Relaxed structures: Pb2ZrTiO6

In Pb2ZrTiO6, one Pb atom in 6 was replaced by Al or Bi. All runs used one cell of 30 atoms, in which the atoms and the lattice relaxed.

Al substituting for Pb in Pb2ZrTiO6 (P4mm), 1 in 6, relaxed in PBEsol (VASP):
30
Lattice="5.6963 -0.0186 4.2005 0.0058 5.6028 4.169 -5.7135 -5.668 4.2452" pbc="T T T"
O 0.226 -0.171 0.575
Ti -0.002 -0.033 2.333
Zr -2.85 -2.804 2.397
O -1.244 -1.502 2.577
O 1.538 1.209 2.756
Al 2.833 -0.036 3.02
Pb 0.027 -2.843 4.266
Pb -2.758 0.053 4.329
Pb 0.032 2.955 4.345
O -2.863 -2.873 4.639
O 2.704 3.021 4.601
O -0.211 -0.052 4.682
Ti -0.013 -0.031 6.439
Zr 2.867 2.656 6.545
Zr -2.87 -2.786 6.662
O -4.498 -1.525 6.745
O 4.398 1.328 6.708
O 1.303 1.378 6.785
O -1.329 -1.469 6.861
O 1.381 -1.384 6.859
O -1.424 1.254 6.866
O 4.15 4.324 6.995
O -1.575 -4.435 7.11
O 1.547 4.297 7.059
Pb -2.798 0.026 8.397
Pb 0.094 -2.653 8.511
O 2.86 2.491 8.793
O -0.127 -0.046 9.028
Ti -0.01 -0.032 10.808
O 1.306 1.316 11.07

Bi substituting for Pb in Pb2ZrTiO6 (P4mm), 1 in 6, spin-polarized, relaxed in PBEsol (VASP):
30
Lattice="5.6544 -0.0006 4.2555 0.0044 5.6475 4.249 -5.649 -5.6522 4.2494" pbc="T T T"
O -0.06 -0.016 0.531
Ti -0.031 -0.004 2.294
Zr -2.817 -2.814 2.362
O -1.358 -1.362 2.739
O 1.412 1.314 2.704
Bi 2.774 -0.034 4.021
Pb 0.005 2.851 4.248
Pb 0.007 -2.819 4.253
O -2.807 -2.896 4.634
O 2.801 2.761 4.626
O 0.164 -0.025 4.808
Zr -2.822 -2.79 6.619
Ti 0.034 -0.004 6.574
Zr 2.835 2.769 6.601
O -4.313 -1.392 6.907
O -1.343 -1.386 6.911
O -1.356 1.363 6.886
O 1.413 4.31 6.932
O -1.424 -4.332 6.993
O 1.387 -1.366 7.032
O 1.383 1.371 7.01
O 4.308 1.378 6.991
O 4.231 4.313 6.968
Pb 0.015 -2.835 8.481
Pb 2.819 -0.023 8.496
Pb -2.765 0.059 8.47
O 2.816 2.962 8.885
O -0.061 0.016 9.049
Ti 0.01 0.003 10.816
O 1.359 1.376 11.167
